Crystal record: LaZrZn2Sb2 (P-3m1)

LaZrZn2Sb2 was modelled from LaZrPd2Sb2 (P-3m1) by replacing Pd by Zn.

How was it computed?
r2SCAN: meta-GGA DFT, gave the structure
HSE06: hybrid DFT, relaxed for itself

Computing times, on virtual CPUs of a shared AMD EPYC server
Method | k-points | One run
r2SCAN | 9×9×5 | 41 s on 1 CPU
r2SCAN+SOC | 9×9×5 | 1.7 min on 1 CPU
HSE06 | 7×7×4 | 29 s on 4 CPUs
One run is the wall time to compute the 6-atom cell from scratch, at fixed geometry with those k-points, plus any analysis of its bands, orbitals and charges, which differs between methods.

A machine-learned potential finds that this structure, once disturbed, distorts and gains at least 93 meV per atom. The plasma energy is the unscreened one, from the bands' slopes on the Fermi surface, which was sampled on a fine grid of its own, and not on the k-mesh. It is not the plasmon's energy, which is shifted by transitions between bands. Among metals that have been measured, Drude fits to optical data mostly come within 10% of such values for simple and noble metals. They are up to about 40% lower for transition metals and their compounds, and lower still for strongly correlated ones. The mean over directions is a root mean square. The product ρλ of resistivity and mean free path follows from the Fermi surface alone, which was sampled on a fine grid of its own, and not on the k-mesh. It assumes one mean free path λ for all electrons, and gives neither ρ nor λ by itself. The smaller it is, the less resistivity a thin film's or wire's surfaces add. As a guide to real films it is rough: among metals that have been measured, fits to resistivity against thickness match it for some, and are larger for most, at times tenfold. The mean over directions is a harmonic one. HSE06 tends to make a metal's bands too wide and its moments too large, so a GGA is often nearer to measurement.

Where are the atoms?
The crystal is trigonal (P-3m1). Its primitive cell in extended XYZ format, in Å:
6
Lattice="4.3196 0 0 -2.1598 3.7409 0 0 0 8.7216" pbc="T T T"
Zr 0 0 4.361
Zn 0 2.494 2.955
Zn 2.16 1.247 5.766
Sb 0 2.494 6.625
Sb 2.16 1.247 2.097
La 0 0 0

What is known of its stability?
At 0 K, PBEsol in a DFT program finds no imaginary vibration at the zone centre, though the machine-learned potential SevenNet-0 finds almost no stiffness against one strain.

What does the calculation predict?
Formation energy (eV/atom): r2SCAN gives −0.503, HSE06 gives −0.502
Volume per atom (Å³): r2SCAN gives 23.49, HSE06 gives 23.30
Drude plasma energy (mean over directions), in eV: r2SCAN gives 3.66
Resistivity times mean free path, ρλ (mean over directions), in 10⁻¹⁶ Ω m²: r2SCAN gives 19.0

It has no band gap in r2SCAN. It has none in HSE06 either.